Relaxed structures: La2O2S

Biaxial strain was applied to La2O2S in the (11-20) plane. Positive strain is tensile. The atoms and the rest of the lattice relaxed, so that the only stress is the imposed one.

La2O2S (P-3m1), relaxed in optB88-vdW (CP2K):
{"group": "P-3m1", "cell": {"a": 4.075, "c": 6.969}, "sites": [["La", "2d", "1/3", "2/3", 0.221], ["O", "2d", "1/3", "2/3", 0.8708], ["S", "1b", 0, 0, 0.5]]}

La2O2S (P-3m1), -1.2% biaxial strain in the (11-20) plane, relaxed in PBEsol (VASP):
{"group": "C2/m", "cell": {"a": 6.871, "b": 4.059, "c": 6.789, "beta": 90.0}, "sites": [["La", "4i", 0.1667, 0.5, 0.7788], ["O", "4i", 0.1687, 0.5, 0.1294], ["S", "2c", 0, 0, 0.5]]}

La2O2S (P-3m1), -1.2% biaxial strain in the (11-20) plane, relaxed in LDA (GPAW):
{"group": "C2/m", "cell": {"a": 6.832, "b": 4.034, "c": 6.742, "beta": 90.0}, "sites": [["La", "4i", 0.1667, 0.5, 0.7784], ["O", "4i", 0.1688, 0.5, 0.1297], ["S", "2c", 0, 0, 0.5]]}

La2O2S (P-3m1), -1.2% biaxial strain in the (11-20) plane, relaxed in optB88-vdW (CP2K):
{"group": "C2/m", "cell": {"a": 6.974, "b": 4.12, "c": 6.885, "beta": 90.0}, "sites": [["La", "4i", 0.1665, 0.5, 0.7782], ["O", "4i", 0.1693, 0.5, 0.1302], ["S", "2c", 0, 0, 0.5]]}

La2O2S (P-3m1), +1.2% biaxial strain in the (11-20) plane, relaxed in PBEsol (VASP):
{"group": "C2/m", "cell": {"a": 7.038, "b": 3.974, "c": 6.954, "beta": 90.0}, "sites": [["La", "4i", 0.1665, 0.5, 0.7805], ["O", "4i", 0.1649, 0.5, 0.1276], ["S", "2c", 0, 0, 0.5]]}

La2O2S (P-3m1), +1.2% biaxial strain in the (11-20) plane, relaxed in optB88-vdW (CP2K):
{"group": "C2/m", "cell": {"a": 7.143, "b": 4.033, "c": 7.052, "beta": 90.0}, "sites": [["La", "4i", 0.1667, 0.5, 0.7799], ["O", "4i", 0.1643, 0.5, 0.128], ["S", "2c", 0, 0, 0.5]]}

La2O2S (P-3m1), +2.4% biaxial strain in the (11-20) plane, relaxed in PBEsol (VASP):
{"group": "C2/m", "cell": {"a": 7.122, "b": 3.934, "c": 7.037, "beta": 90.0}, "sites": [["La", "4i", 0.1662, 0.5, 0.7814], ["O", "4i", 0.1635, 0.5, 0.1268], ["S", "2c", 0, 0, 0.5]]}

La2O2S (P-3m1), +2.4% biaxial strain in the (11-20) plane, relaxed in optB88-vdW (CP2K):
{"group": "C2/m", "cell": {"a": 7.228, "b": 3.993, "c": 7.136, "beta": 90.0}, "sites": [["La", "4i", 0.1666, 0.5, 0.7807], ["O", "4i", 0.1627, 0.5, 0.1272], ["S", "2c", 0, 0, 0.5]]}

La2O2S (P-3m1), +2.4% biaxial strain in the (11-20) plane, other dimensions held, relaxed in PBEsol (VASP):
{"group": "C2/m", "cell": {"a": 7.122, "b": 4.015, "c": 7.037, "beta": 90.0}, "sites": [["La", "4i", 0.1665, 0.5, 0.7823], ["O", "4i", 0.1651, 0.5, 0.1263], ["S", "2c", 0, 0, 0.5]]}

La2O2S (P-3m1), +2.4% biaxial strain in the (11-20) plane, other dimensions held, relaxed in optB88-vdW (CP2K):
{"group": "C2/m", "cell": {"a": 7.228, "b": 4.075, "c": 7.136, "beta": 90.0}, "sites": [["La", "4i", 0.1668, 0.5, 0.7815], ["O", "4i", 0.1643, 0.5, 0.127], ["S", "2c", 0, 0, 0.5]]}
